Monoclinic SnGe3SSe3 from first principles

The starting structure is that of GeSe (Pnma), with 1/4 of the Se replaced by S and 1/4 of the Ge replaced by Sn in one ordered arrangement.

Structure relaxed by rev-vdW-DF2 in the program VASP. Also run on that structure: G0W0@PBE (VASP) and the hybrid HSE06 (VASP).

Computing times, on virtual CPUs of a shared server
Method | k-points | One run
rev-vdW-DF2 (VASP) | 6×7×2 | 3.2 min on 1 CPU
revTPSS (VASP) | 6×7×2 | 5.3 min on 2 CPUs
HSE06 (VASP) | 3×4×1 | 2.5 min on 1 CPU
G0W0@PBE (VASP) | 3×3×1 | 8.7 min on 6 CPUs
One run is the wall time to compute the 8-atom cell from scratch, at fixed geometry with those k-points, plus any analysis of its bands, orbitals and charges, which differs between methods.

The G0W0@PBE k-mesh misses a band edge, which was reached by a step of 0.12 eV along the rev-vdW-DF2 bands. The HSE06 k-mesh misses a band edge, which was reached by a step of 0.20 eV along the rev-vdW-DF2 bands. The formation energy's elemental references include the S8 molecule. In rev-vdW-DF2, the valence edge lies off the points of symmetry and was only roughly located, which at times puts the hole mass 10% or more off.

The crystal is monoclinic (Pm). Its primitive cell in JSON:
{"lattice_angstrom": [[4.426, 0.0, -0.002], [0.0, 3.9044, 0.0], [-0.0038, 0.0, 11.0469]], "species": ["S", "Ge", "Ge", "Ge", "Se", "Se", "Se", "Sn"], "fractional": [[0.498, 0.0, 0.1485], [0.1467, 0.5, 0.1175], [0.884, 0.0, 0.8868], [0.6063, 0.0, 0.3626], [0.496, 0.5, 0.8666], [0.97, 0.0, 0.6564], [0.9952, 0.5, 0.3487], [0.4039, 0.5, 0.6129]]}

Sn has 3 Se at 2.78 to 2.83 Å.

Band gap (eV): rev-vdW-DF2 gives 0.66, G0W0@PBE gives 0.93, HSE06 gives 1.16
Formation energy (eV/atom): rev-vdW-DF2 gives −0.326
Volume per atom (Å³): rev-vdW-DF2 gives 23.86
Harmonic-mean hole mass (m_e): rev-vdW-DF2 gives 0.31

In rev-vdW-DF2 the gap is indirect; the valence edge is mainly Se p; the conduction edge is mainly Ge p and Sn p.